Relaxed structures: Cd2Hg4STe5

One point defect at a time was put into Cd2Hg4STe5: Te vacancy (site 1 of 5); Te vacancy (site 3 of 5); S-on-Te antisite (site 5 of 5). The perfect cell has 36 atoms. Its lattice was held, and the atoms relaxed.

Cd2Hg4STe5 (P3m1), relaxed in PBEsol (VASP):
{"group": "P3m1", "cell": {"a": 4.533, "c": 22.17}, "sites": [["Cd", "1a", 0, 0, 0.5125], ["Cd", "1b", "1/3", "2/3", 0.3416], ["Hg", "1a", 0, 0, 0.9981], ["Hg", "1b", "1/3", "2/3", 0.8258], ["Hg", "1c", "2/3", "1/3", 0.1703], ["Hg", "1c", "2/3", "1/3", 0.6531], ["S", "1a", 0, 0, 0.6263], ["Te", "1a", 0, 0, 0.1244], ["Te", "1b", "1/3", "2/3", 0.4678], ["Te", "1b", "1/3", "2/3", 0.9524], ["Te", "1c", "2/3", "1/3", 0.2968], ["Te", "1c", "2/3", "1/3", 0.7809]]}

A neutral Te vacancy (site 1 of 5) in Cd2Hg4STe5 (P3m1), 36-atom cell, relaxed in r2SCAN (VASP) (doubtful: the cell, or its vacuum, may be too small for this result):
{"group": "P31m", "cell": {"a": 7.927, "c": 22.373}, "sites": [["Cd", "1a", 0, 0, 0.5125], ["Cd", "2b", "1/3", "2/3", 0.5116], ["Cd", "3c", 0, 0.6586, 0.3405], ["Hg", "1a", 0, 0, 0.1147], ["Hg", "2b", "1/3", "2/3", 0.9586], ["Hg", "3c", 0, 0.3342, 0.6545], ["Hg", "3c", 0, 0.4074, 0.1725], ["Hg", "3c", 0, 0.6747, 0.8282], ["S", "1a", 0, 0, 0.6246], ["S", "2b", "1/3", "2/3", 0.6237], ["Te", "2b", "1/3", "2/3", 0.1099], ["Te", "3c", 0, 0.3277, 0.2934], ["Te", "3c", 0, 0.339, 0.7806], ["Te", "3c", 0, 0.6673, 0.4651], ["Te", "3c", 0, 0.7026, 0.954]]}

A neutral Te vacancy (site 1 of 5) in Cd2Hg4STe5 (P3m1), 36-atom cell, relaxed in PBEsol (VASP) (doubtful: the cell, or its vacuum, may be too small for this result):
{"group": "P31m", "cell": {"a": 7.851, "c": 22.17}, "sites": [["Cd", "1a", 0, 0, 0.5125], ["Cd", "2b", "1/3", "2/3", 0.5116], ["Cd", "3c", 0, 0.6593, 0.3396], ["Hg", "1a", 0, 0, 0.1062], ["Hg", "2b", "1/3", "2/3", 0.963], ["Hg", "3c", 0, 0.3344, 0.655], ["Hg", "3c", 0, 0.3979, 0.1703], ["Hg", "3c", 0, 0.6726, 0.8297], ["S", "1a", 0, 0, 0.6252], ["S", "2b", "1/3", "2/3", 0.6242], ["Te", "2b", "1/3", "2/3", 0.1079], ["Te", "3c", 0, 0.3278, 0.2924], ["Te", "3c", 0, 0.3382, 0.7819], ["Te", "3c", 0, 0.6673, 0.4648], ["Te", "3c", 0, 0.707, 0.9557]]}

A neutral Te vacancy (site 3 of 5) in Cd2Hg4STe5 (P3m1), 36-atom cell, relaxed in r2SCAN (VASP):
35
Lattice="0 7.9273 0 -6.8653 -3.9637 0 0 0 22.3725" pbc="T T T"
Hg -6.848 -3.943 0.04
Hg -4.567 0.057 0.048
Hg -2.243 3.96 0.048
Te -6.816 -3.924 2.883
Te -4.505 0.156 2.89
Te -2.127 3.964 2.89
Hg -2.294 -1.313 3.865
Hg -6.639 -1.326 4.029
Hg -4.477 2.857 4.029
Te -2.243 -1.284 6.721
Te -6.57 -1.302 6.877
Te -4.422 2.904 6.877
Cd -6.739 1.446 7.624
Cd -2.127 1.385 7.624
Cd -4.308 -2.477 8.425
Te -2.512 1.376 10.449
Te -0.074 5.081 10.449
Cd -4.491 -0.736 10.968
Cd -2.892 4.422 10.968
Cd -0.574 -0.321 11.545
S -4.644 -0.251 13.527
S -2.548 4.047 13.527
S -0.176 -0.091 14.006
Hg -6.422 -1.628 14.58
Hg -4.63 3.196 14.58
Hg -2.774 -1.591 14.691
Te -2.361 -1.352 17.441
Te -4.615 2.64 17.382
Te -0.03 2.627 17.382
Hg -2.322 1.324 18.447
Hg -0.024 5.271 18.447
Hg -4.649 -2.673 18.563
Te -6.854 1.348 21.3
Te -2.269 1.334 21.3
Te -4.55 -2.616 21.383

A neutral Te vacancy (site 3 of 5) in Cd2Hg4STe5 (P3m1), 36-atom cell, relaxed in PBEsol (VASP):
35
Lattice="0 7.8514 0 -6.7995 -3.9257 0 0 0 22.17" pbc="T T T"
Hg -6.787 -3.908 0.036
Hg -4.521 0.05 0.042
Hg -2.226 3.927 0.042
Te -6.744 -3.883 2.858
Te -4.461 0.143 2.866
Te -2.116 3.933 2.866
Hg -2.252 -1.289 3.856
Hg -6.61 -1.299 3.999
Hg -4.439 2.793 3.999
Te -2.222 -1.272 6.681
Te -6.489 -1.291 6.825
Te -4.372 2.893 6.825
Cd -6.662 1.433 7.566
Cd -2.099 1.381 7.566
Cd -4.262 -2.45 8.392
Te -2.505 1.373 10.36
Te -0.073 5.011 10.36
Cd -4.448 -0.733 10.876
Cd -2.868 4.381 10.876
Cd -0.594 -0.332 11.445
S -4.6 -0.223 13.408
S -2.502 3.995 13.408
S -0.192 -0.1 13.892
Hg -6.393 -1.59 14.431
Hg -4.583 3.126 14.431
Hg -2.672 -1.532 14.485
Te -4.574 2.61 17.226
Te -0.036 2.601 17.226
Te -2.339 -1.34 17.261
Hg -2.303 1.297 18.271
Hg -0.038 5.224 18.271
Hg -4.597 -2.643 18.365
Te -6.787 1.333 21.106
Te -2.248 1.323 21.106
Te -4.51 -2.593 21.177

A neutral S-on-Te antisite (site 5 of 5) in Cd2Hg4STe5 (P3m1), 36-atom cell, relaxed in r2SCAN (VASP):
{"group": "P31m", "cell": {"a": 7.927, "c": 22.373}, "sites": [["Cd", "1a", 0, 0, 0.3405], ["Cd", "2b", "1/3", "2/3", 0.341], ["Cd", "3c", 0, 0.3335, 0.5134], ["Hg", "1a", 0, 0, 0.8375], ["Hg", "2b", "1/3", "2/3", 0.826], ["Hg", "3c", 0, 0.3129, 0.9933], ["Hg", "3c", 0, 0.6658, 0.168], ["Hg", "3c", 0, 0.6725, 0.6562], ["S", "1a", 0, 0, 0.9538], ["S", "3c", 0, 0.3361, 0.6272], ["Te", "1a", 0, 0, 0.4676], ["Te", "2b", "1/3", "2/3", 0.4677], ["Te", "2b", "1/3", "2/3", 0.9529], ["Te", "3c", 0, 0.3309, 0.1211], ["Te", "3c", 0, 0.666, 0.295], ["Te", "3c", 0, 0.6726, 0.7843]]}

A neutral S-on-Te antisite (site 5 of 5) in Cd2Hg4STe5 (P3m1), 36-atom cell, relaxed in PBEsol (VASP):
{"group": "P31m", "cell": {"a": 7.851, "c": 22.17}, "sites": [["Cd", "1a", 0, 0, 0.3404], ["Cd", "2b", "1/3", "2/3", 0.341], ["Cd", "3c", 0, 0.3333, 0.5135], ["Hg", "1a", 0, 0, 0.8374], ["Hg", "2b", "1/3", "2/3", 0.8264], ["Hg", "3c", 0, 0.3124, 0.9933], ["Hg", "3c", 0, 0.6655, 0.1679], ["Hg", "3c", 0, 0.669, 0.656], ["S", "1a", 0, 0, 0.9537], ["S", "3c", 0, 0.3351, 0.6276], ["Te", "1a", 0, 0, 0.4674], ["Te", "2b", "1/3", "2/3", 0.4676], ["Te", "2b", "1/3", "2/3", 0.9531], ["Te", "3c", 0, 0.3308, 0.121], ["Te", "3c", 0, 0.6659, 0.2949], ["Te", "3c", 0, 0.6725, 0.7843]]}
